Relaxed structures: Hg4Se3Te

In Hg4Se3Te, every Hg atom was replaced by Mg or Zn. Each began in the structure of Hg4Se3Te, and the atoms and the lattice relaxed within its symmetry.

Hg4Se3Te (Cm), relaxed in r2SCAN (our DFT code):
{"group": "Cm", "cell": {"a": 16.435, "b": 4.442, "c": 7.675, "beta": 117.73}, "sites": [["Hg", "2a", 0.0067, 0.5, 0.1809], ["Hg", "2a", 0.2488, 0, 0.5908], ["Hg", "2a", 0.2577, 0.5, 0.082], ["Hg", "2a", 0.4859, 0.5, 0.6461], ["Se", "2a", 0.0623, 0, 0.4016], ["Se", "2a", 0.3039, 0.5, 0.4708], ["Se", "2a", 0.3193, 0, 0.9855], ["Te", "2a", 0.0636, 0.5, 0.8906]]}

Hg4Se3Te (Cm), relaxed in rev-vdW-DF2 (CP2K):
{"group": "Cm", "cell": {"a": 16.627, "b": 4.487, "c": 7.747, "beta": 117.59}, "sites": [["Hg", "2a", 0.0097, 0.5, 0.1835], ["Hg", "2a", 0.2472, 0, 0.5912], ["Hg", "2a", 0.2596, 0.5, 0.0805], ["Hg", "2a", 0.4822, 0.5, 0.6456], ["Se", "2a", 0.0616, 0, 0.4043], ["Se", "2a", 0.3012, 0.5, 0.4676], ["Se", "2a", 0.3218, 0, 0.9864], ["Te", "2a", 0.0649, 0.5, 0.8892]]}

Zn4Se3Te (Cm), relaxed in r2SCAN (our DFT code):
{"group": "Cm", "cell": {"a": 15.156, "b": 4.086, "c": 7.059, "beta": 117.75}, "sites": [["Se", "2a", 0.0628, 0, 0.3971], ["Se", "2a", 0.3084, 0.5, 0.4767], ["Se", "2a", 0.3159, 0, 0.9829], ["Te", "2a", 0.0633, 0.5, 0.8941], ["Zn", "2a", 0.2491, 0, 0.5855], ["Zn", "2a", 0.2578, 0.5, 0.0891], ["Zn", "2a", 0.4914, 0.5, 0.645], ["Zn", "2a", 0.4995, 0, 0.1778]]}

Zn4Se3Te (Cm), relaxed in LDA (GPAW):
{"group": "Cm", "cell": {"a": 14.857, "b": 4.003, "c": 6.914, "beta": 117.73}, "sites": [["Se", "2a", 0.0629, 0, 0.7286], ["Se", "2a", 0.3082, 0.5, 0.1398], ["Se", "2a", 0.3161, 0, 0.6492], ["Te", "2a", 0.0634, 0.5, 0.2328], ["Zn", "2a", 0.2491, 0, 0.9124], ["Zn", "2a", 0.2576, 0.5, 0.4265], ["Zn", "2a", 0.4912, 0.5, 0.3372], ["Zn", "2a", 0.4998, 0, 0.8219]]}

Zn4Se3Te (Cm), relaxed in PBEsol+D3 (SIESTA):
{"group": "Cm", "cell": {"a": 14.83, "b": 4.052, "c": 6.955, "beta": 117.94}, "sites": [["Se", "2a", 0.0632, 0, 0.3939], ["Se", "2a", 0.3049, 0.5, 0.4776], ["Se", "2a", 0.3171, 0, 0.9892], ["Te", "2a", 0.0621, 0.5, 0.8866], ["Zn", "2a", 0.0026, 0.5, 0.1783], ["Zn", "2a", 0.2505, 0, 0.5938], ["Zn", "2a", 0.2589, 0.5, 0.092], ["Zn", "2a", 0.489, 0.5, 0.637]]}

Zn4Se3Te (Cm), relaxed in rev-vdW-DF2 (CP2K):
{"group": "Cm", "cell": {"a": 15.306, "b": 4.129, "c": 7.124, "beta": 117.74}, "sites": [["Se", "2a", 0.063, 0, 0.7292], ["Se", "2a", 0.3084, 0.5, 0.14], ["Se", "2a", 0.3156, 0, 0.6483], ["Te", "2a", 0.0629, 0.5, 0.2318], ["Zn", "2a", 0.2496, 0, 0.9138], ["Zn", "2a", 0.2577, 0.5, 0.4264], ["Zn", "2a", 0.4918, 0.5, 0.339], ["Zn", "2a", 0.4993, 0, 0.8199]]}
